Relaxed structures: Li2ZnBr4

In Li2ZnBr4, a fraction x of the Br atoms was replaced by Cl. Every composition used one cell of 7 atoms with 4 of these sites, and the atoms and the lattice relaxed.

Li2ZnBr4 (P-42m), relaxed in LDA (VASP):
{"group": "P-42m", "cell": {"a": 5.637, "c": 5.431}, "sites": [["Br", "4n", 0.246, 0.246, 0.7341], ["Li", "2e", 0, 0.5, 0], ["Zn", "1b", 0.5, 0.5, 0.5]]}

Li2ZnBr4 (P-42m), relaxed in SG4 (VASP):
{"group": "P-42m", "cell": {"a": 5.933, "c": 5.431}, "sites": [["Br", "4n", 0.2566, 0.2566, 0.7383], ["Li", "2e", 0, 0.5, 0], ["Zn", "1b", 0.5, 0.5, 0.5]]}

Li2ZnBr4 (P-42m), relaxed in r2SCAN+D3(BJ) (our DFT code):
{"group": "P-42m", "cell": {"a": 5.778, "c": 5.509}, "sites": [["Br", "4n", 0.2507, 0.2507, 0.7372], ["Li", "2e", 0, 0.5, 0], ["Zn", "1b", 0.5, 0.5, 0.5]]}

Li2ZnBr4 (P-42m), relaxed in vdW-DF-cx (SIESTA):
{"group": "P-42m", "cell": {"a": 5.887, "c": 5.532}, "sites": [["Br", "4n", 0.2465, 0.2465, 0.7311], ["Li", "2e", 0, 0.5, 0], ["Zn", "1b", 0.5, 0.5, 0.5]]}

Li2ZnBr3Cl (Cm), relaxed in PBEsol (our DFT code):
{"group": "Cm", "cell": {"a": 8.252, "b": 8.116, "c": 5.352, "beta": 90.82}, "sites": [["Br", "2a", 0.2555, 0, 0.7392], ["Br", "4b", 0.0045, 0.2483, 0.2643], ["Cl", "2a", 0.2314, 0.5, 0.7455], ["Li", "4b", 0.2517, 0.2605, 0.9925], ["Zn", "2a", 0.0008, 0.5, 0.5018]]}

Li2ZnBr3Cl (Cm), relaxed in SG4 (VASP):
{"group": "Cm", "cell": {"a": 8.359, "b": 8.227, "c": 5.346, "beta": 90.93}, "sites": [["Br", "2a", 0.2584, 0, 0.7396], ["Br", "4b", 0.0045, 0.2518, 0.263], ["Cl", "2a", 0.2288, 0.5, 0.7479], ["Li", "4b", 0.2513, 0.26, 0.992], ["Zn", "2a", 0.0011, 0.5, 0.5024]]}

Li2ZnBr3Cl (Cm), relaxed in vdW-DF-cx (SIESTA):
{"group": "Cm", "cell": {"a": 8.305, "b": 8.258, "c": 5.391, "beta": 90.5}, "sites": [["Br", "2a", 0.2491, 0, 0.7379], ["Br", "4b", 0.0041, 0.2428, 0.2711], ["Cl", "2a", 0.2381, 0.5, 0.7378], ["Li", "4b", 0.2523, 0.2613, 0.9911], ["Zn", "2a", 0.4999, 0, 0.5]]}

Li2ZnBr2Cl2 (Cmm2), relaxed in PBEsol (our DFT code):
{"group": "Cmm2", "cell": {"a": 7.958, "b": 8.233, "c": 5.24}, "sites": [["Br", "4d", 0.2422, 0, 0.2666], ["Cl", "4e", 0, 0.2701, 0.747], ["Li", "4c", 0.25, 0.25, 0.9847], ["Zn", "2b", 0, 0.5, 0.5034]]}

Li2ZnBr2Cl2 (Cmm2), relaxed in LDA (VASP):
{"group": "Cmm2", "cell": {"a": 7.741, "b": 7.947, "c": 5.175}, "sites": [["Br", "4d", 0.2357, 0, 0.2694], ["Cl", "4e", 0, 0.2631, 0.7443], ["Li", "4c", 0.25, 0.25, 0.9851], ["Zn", "2b", 0, 0.5, 0.5025]]}

Li2ZnBr2Cl2 (Cmm2), relaxed in SG4 (VASP):
{"group": "Cmm2", "cell": {"a": 8.051, "b": 8.33, "c": 5.242}, "sites": [["Br", "4d", 0.2453, 0, 0.2655], ["Cl", "4e", 0, 0.2726, 0.7485], ["Li", "4c", 0.25, 0.25, 0.984], ["Zn", "2b", 0, 0.5, 0.5041]]}

Li2ZnBr2Cl2 (Cmm2), relaxed in r2SCAN+D3(BJ) (our DFT code):
{"group": "Cmm2", "cell": {"a": 7.909, "b": 8.113, "c": 5.271}, "sites": [["Br", "4d", 0.2406, 0, 0.2667], ["Cl", "4e", 0, 0.2663, 0.747], ["Li", "4c", 0.25, 0.25, 0.9844], ["Zn", "2b", 0, 0.5, 0.5035]]}

Li2ZnBr2Cl2 (Cmm2), relaxed in vdW-DF-cx (SIESTA):
{"group": "Cmm2", "cell": {"a": 8.241, "b": 8.358, "c": 5.136}, "sites": [["Br", "4d", 0.238, 0, 0.2751], ["Cl", "4e", 0, 0.2649, 0.7445], ["Li", "4c", 0.25, 0.25, 0.9809], ["Zn", "2b", 0, 0.5, 0.4992]]}

Li2ZnBrCl3 (Cm), relaxed in PBEsol (our DFT code):
{"group": "Cm", "cell": {"a": 7.867, "b": 8.052, "c": 5.199, "beta": 91.01}, "sites": [["Br", "2a", 0.2582, 0.5, 0.2666], ["Cl", "2a", 0.2573, 0, 0.2556], ["Cl", "4b", 0.495, 0.2348, 0.7449], ["Li", "4b", 0.2474, 0.2406, 0.9933], ["Zn", "2a", 0.4996, 0, 0.5014]]}

Li2ZnBrCl3 (Cm), relaxed in SG4 (VASP):
{"group": "Cm", "cell": {"a": 7.975, "b": 8.15, "c": 5.192, "beta": 91.09}, "sites": [["Br", "2a", 0.2547, 0.5, 0.2662], ["Cl", "2a", 0.2604, 0, 0.2537], ["Cl", "4b", 0.4951, 0.2321, 0.7464], ["Li", "4b", 0.2477, 0.2408, 0.9927], ["Zn", "2a", 0.4993, 0, 0.5017]]}

Li2ZnBrCl3 (Cm), relaxed in vdW-DF-cx (SIESTA):
{"group": "Cm", "cell": {"a": 8.068, "b": 8.184, "c": 5.159, "beta": 90.73}, "sites": [["Br", "2a", 0.2628, 0.5, 0.2712], ["Cl", "2a", 0.2526, 0, 0.2639], ["Cl", "4b", 0.4955, 0.2401, 0.7406], ["Li", "4b", 0.2468, 0.2405, 0.9919], ["Zn", "2a", 0, 0.5, 0.5]]}

Li2ZnCl4 (P-42m), relaxed in r2SCAN (our DFT code):
{"group": "P-42m", "cell": {"a": 5.521, "c": 5.219}, "sites": [["Cl", "4n", 0.2575, 0.2575, 0.7431], ["Li", "2e", 0, 0.5, 0], ["Zn", "1b", 0.5, 0.5, 0.5]]}

Li2ZnCl4 (P-42m), relaxed in PBEsol (our DFT code):
{"group": "P-42m", "cell": {"a": 5.53, "c": 5.139}, "sites": [["Cl", "4n", 0.2577, 0.2577, 0.7426], ["Li", "2e", 0, 0.5, 0], ["Zn", "1b", 0.5, 0.5, 0.5]]}

Li2ZnCl4 (P-42m), relaxed in SG4 (VASP):
{"group": "P-42m", "cell": {"a": 5.602, "c": 5.135}, "sites": [["Cl", "4n", 0.2608, 0.2608, 0.7441], ["Li", "2e", 0, 0.5, 0], ["Zn", "1b", 0.5, 0.5, 0.5]]}

Li2ZnCl4 (P-42m), relaxed in r2SCAN+D3(BJ) (our DFT code):
{"group": "P-42m", "cell": {"a": 5.432, "c": 5.206}, "sites": [["Cl", "4n", 0.2535, 0.2535, 0.7418], ["Li", "2e", 0, 0.5, 0], ["Zn", "1b", 0.5, 0.5, 0.5]]}

Li2ZnCl4 (P-42m), relaxed in vdW-DF-cx (SIESTA):
{"group": "P-42m", "cell": {"a": 5.659, "c": 5.078}, "sites": [["Cl", "4n", 0.253, 0.253, 0.7375], ["Li", "2e", 0, 0.5, 0], ["Zn", "1b", 0.5, 0.5, 0.5]]}
